Orthorhombic Mg7PbSe6Te2 from first principles

Mg7PbSe6Te2 was built from Cd7HgSe6Te2 (Amm2; itself made from Cd4Se3Te by substitution) by replacing Cd by Mg, then replacing Hg by Pb.

We optimised the atoms and lattice with plane-wave PBEsol in our DFT code, keeping the symmetry. We then ran the hybrid PBE0@PBE (GPAW) on the result. For comparison we relaxed it with the machine-learned potential PET-OMat-S.

Computing times, on virtual CPUs of a shared Intel Xeon (Granite Rapids) server
Method | k-points | One run
PBEsol (our DFT code) | 6×3×3 | 3.8 min on 2 CPUs
r2SCAN (VASP) | 6×3×3 | not given
PBE0@PBE (GPAW) | 3×2×2 | not given
PET-OMat-S | n/a | 1 s on 1 CPU
One run is the wall time to compute the 16-atom cell from scratch, at fixed geometry with those k-points, plus any analysis of its bands, orbitals and charges, which differs between methods.

The PBE0@PBE k-mesh misses a band edge, which was reached by a step of 0.46 eV along the PBEsol bands. Spin-orbit coupling is left out of the properties listed below, though the crystal holds Pb and Te.

The crystal is orthorhombic (Amm2). Its primitive cell in extended XYZ format, in Å:
16
Lattice="4.3314 0 0 0 8.7262 6.1872 0 -8.7262 6.1872" pbc="T T T"
Se 2.166 6.411 4.9
Se 0 0 7.348
Se 2.166 2.119 4.508
Se 2.166 -2.119 4.508
Se 0 0 1.551
Se 2.166 -6.411 4.9
Mg 0 6.559 6.308
Mg 0 2.122 5.934
Mg 2.166 4.397 3.303
Mg 0 -2.122 5.934
Mg 2.166 0 2.997
Mg 0 -6.559 6.308
Mg 2.166 -4.397 3.303
Te 0 -4.208 7.785
Te 0 4.208 7.785
Pb 2.166 0 9.249

Method | Band gap (eV) | Formation energy (eV/atom) | Volume per atom (Å³) | Bulk modulus (GPa)
PBEsol | 1.75 | −0.981 | 29.23 | n/a
PBE0@PBE | 3.10 | n/a | n/a | n/a
PET-OMat-S | n/a | −1.032 | 30.25 | 39

In PBEsol the gap is indirect; the valence edge is mainly Se p; the conduction edge is mainly Pb p and Se p.

At 0 K, PET-OMat-S finds no imaginary vibration in a supercell of 64 atoms.